Computed properties of Rb2NaBeF6 (Fm-3m)

Rb2NaBeF6 was derived from Rb2NaMgF6 (Fm-3m) by replacing Mg by Be.

Method
We optimised the atoms and lattice with plane-wave r2SCAN in our DFT code, keeping the symmetry. For comparison we relaxed it with the hybrid HSE06 (our DFT code), PBEsol (our DFT code) and the machine-learned potential PET-MAD-S 1.6.

Computing times, on virtual CPUs of a shared AMD EPYC server
Method | k-points | One run
r2SCAN (our DFT code) | 6×6×6 | 18 s on 1 CPU
PBEsol (our DFT code) | 6×6×6 | 11 s on 1 CPU
mBEEF (VASP) | 6×6×6 | not given
LAK (VASP) | 6×6×6 | not given
HSE06 (our DFT code) | 6×6×6 | 34 s on 4 CPUs
PET-MAD-S 1.6 | n/a | 1.1 s on 1 CPU
One run is the wall time to compute the 10-atom cell from scratch, at fixed geometry with those k-points, plus any analysis of its bands, orbitals and charges, which differs between methods.

A machine-learned potential finds that this structure, once disturbed, distorts and gains at least 21 meV per atom. HSE06 tends to make a metal's bands too wide and its moments too large, so a GGA is often nearer to measurement. The density of states is a broadened average over interpolated bands, and can be 20% or more from the value at the Fermi level itself. A review of the runs doubts the density of states, as the average over energy may be far from the value at the Fermi level itself, and can even change the other way.

Structure
{"space_group": "Fm-3m (No. 225)", "abc_angstrom": [8.16, 8.16, 8.16], "angles": [90, 90, 90], "sites": [["F", "24e", 0, 0, 0.2841], ["Na", "4a", 0, 0, 0], ["Be", "4b", 0, 0, 0.5], ["Rb", "8c", 0.25, 0.25, 0.25]]}

Properties
Property | r2SCAN | HSE06 | PBEsol | PET-MAD-S 1.6
Formation energy (eV/atom) | −2.760 | −2.503 | −2.565 | −2.788
Volume per atom (Å³) | 13.58 | 13.97 | 13.61 | 13.47
Bulk modulus (GPa) | n/a | n/a | 46 | 48
Density of states at E_F (states/eV per atom) | 1.39 | 1.22 | 1.38 | n/a
Shear modulus (GPa) | n/a | n/a | 21 | 20
Debye temperature from elasticity (K) | n/a | n/a | 328 | 317
Highest phonon at Γ (cm⁻¹) | 436 | 431 | 429 | 426

It has no band gap in r2SCAN, and the states at the Fermi level are mainly F p. It has none in HSE06 either.

Stability
At 0 K, r2SCAN finds no imaginary vibration at the zone centre, though HSE06 finds it unstable against strain.